Relaxed structures: ScBiFe2O6

One point defect at a time was put into ScBiFe2O6: Sc-on-Fe antisite (3-fold site); Bi vacancy. The perfect cell has 40 atoms. Its lattice was held, and the atoms relaxed.

ScBiFe2O6 (R3), spin-polarized, relaxed in PBE (VASP):
{"group": "R3", "cell": {"a": 5.416, "c": 14.079}, "sites": [["Bi", "3a", 0, 0, 0.5024], ["Fe", "3a", 0, 0, 0.2805], ["Fe", "3a", 0, 0, 0.7768], ["O", "9b", 0.0135, 0.3749, 0.048], ["O", "9b", 0.0196, 0.593, 0.5505], ["Sc", "3a", 0, 0, 0.9909]]}

A neutral Sc-on-Fe antisite (3-fold site) in ScBiFe2O6 (R3), 40-atom cell, spin-polarized, relaxed in PBE (VASP):
{"group": "R3", "cell": {"a": 10.833, "c": 14.079}, "sites": [["Bi", "3a", 0, 0, 0.5074], ["Bi", "9b", 0.002, 0.5, 0.5018], ["Fe", "3a", 0, 0, 0.7767], ["Fe", "9b", 0.1658, 0.832, 0.614], ["Fe", "9b", 0.1662, 0.8322, 0.11], ["O", "9b", 0.0207, 0.348, 0.7144], ["O", "9b", 0.0216, 0.8491, 0.7138], ["O", "9b", 0.046, 0.6765, 0.218], ["O", "9b", 0.0465, 0.1837, 0.2154], ["O", "9b", 0.1309, 0.4573, 0.2174], ["O", "9b", 0.1531, 0.674, 0.7144], ["O", "9b", 0.1574, 0.0385, 0.8833], ["O", "9b", 0.1607, 0.1513, 0.3822], ["Sc", "3a", 0, 0, 0.2833], ["Sc", "3a", 0, 0, 0.9906], ["Sc", "9b", 0.1678, 0.3369, 0.3242]]}

A neutral Bi vacancy in ScBiFe2O6 (R3), 40-atom cell, spin-polarized, relaxed in PBE (VASP):
{"group": "R3", "cell": {"a": 10.833, "c": 14.079}, "sites": [["Bi", "9b", 0.1709, 0.8272, 0.8322], ["Fe", "3a", 0, 0, 0.3048], ["Fe", "3a", 0, 0, 0.7722], ["Fe", "9b", 0.0079, 0.5019, 0.2733], ["Fe", "9b", 0.1795, 0.361, 0.109], ["O", "9b", 0.0035, 0.8185, 0.056], ["O", "9b", 0.023, 0.3514, 0.7119], ["O", "9b", 0.0277, 0.8514, 0.7092], ["O", "9b", 0.0294, 0.1555, 0.2332], ["O", "9b", 0.0471, 0.6794, 0.2146], ["O", "9b", 0.1174, 0.4359, 0.2127], ["O", "9b", 0.1525, 0.147, 0.3776], ["O", "9b", 0.1617, 0.05, 0.8845], ["Sc", "3a", 0, 0, 0.9946], ["Sc", "9b", 0.1654, 0.3354, 0.3226]]}
